Relaxed structures: YRh2Bi2

One point defect at a time was put into YRh2Bi2: Bi vacancy (10-fold site); Bi interstitial. The perfect cell has 30 atoms. Its lattice was held, and the atoms relaxed.

A neutral Bi vacancy (10-fold site) in YRh2Bi2 (Pmmn), 30-atom cell, relaxed in r2SCAN:
29
Lattice="-4.6215 -4.8064 0 0 0 -10.1058 9.243 -4.8064 0" pbc="T T T"
Rh -2.425 -4.856 -10.028
Rh 2.311 -4.806 -10.013
Rh 7.047 -4.757 -10.028
Bi -2.311 -2.403 -8.502
Bi 2.326 -7.178 -8.443
Bi 2.296 -2.435 -8.443
Y -0.049 -4.794 -8.339
Y 4.671 -4.819 -8.339
Y 0 0 -8.128
Rh 4.67 -7.107 -6.844
Rh -0.049 -2.506 -6.844
Rh 4.621 -2.403 -6.773
Bi 2.478 -7.408 -5.058
Bi -2.311 -2.403 -5.085
Bi 2.144 -2.205 -5.058
Bi 0.102 -4.878 -5.034
Bi 4.519 -4.735 -5.034
Rh -2.126 -4.795 -3.291
Rh 2.311 -4.806 -3.319
Rh 6.748 -4.818 -3.291
Bi 0 0 -1.941
Y 2.274 -7.222 -1.77
Y -2.311 -2.403 -1.791
Y 2.348 -2.391 -1.77
Bi 4.614 -4.868 -1.578
Bi 0.007 -4.745 -1.578
Rh 4.633 -7.419 -0.102
Rh -0.012 -2.194 -0.102
Rh 4.621 -2.403 -0.019

A neutral Bi interstitial in YRh2Bi2 (Pmmn), 30-atom cell, relaxed in r2SCAN:
31
Lattice="-4.6215 -4.8064 0 0 0 -10.1058 9.243 -4.8064 0" pbc="T T T"
Rh 2.179 -4.762 -10.08
Rh 6.677 -4.732 -9.828
Bi -4.467 -4.778 -8.664
Bi -2.222 -2.448 -8.581
Bi 2.285 -7.093 -8.515
Bi 2.377 -2.437 -8.451
Y 4.428 -4.855 -8.445
Y -0.011 -4.775 -8.395
Rh 4.695 -2.467 -6.766
Rh 0.04 -2.391 -6.763
Rh 4.681 -7.138 -6.711
Y 7.139 -4.763 -6.717
Bi 0.077 -4.811 -5.168
Bi 4.568 -4.815 -5.071
Bi 2.369 -2.441 -5.079
Bi -4.329 -4.809 -5.019
Bi -2.207 -2.46 -4.978
Bi 2.338 -7.135 -4.928
Rh 6.982 -4.795 -3.491
Rh -2.136 -4.815 -3.397
Rh 2.36 -4.824 -3.382
Bi -4.529 -4.791 -1.828
Y -2.114 -2.357 -1.799
Y 2.457 -2.429 -1.847
Y 2.417 -7.247 -1.73
Bi 0.07 -4.798 -1.743
Bi 4.704 -4.828 -1.71
Rh 4.917 -7.244 -0.33
Rh 0.27 -2.384 -0.252
Rh 0.084 -7.178 -0.133
Rh -2.195 -4.99 -0.02
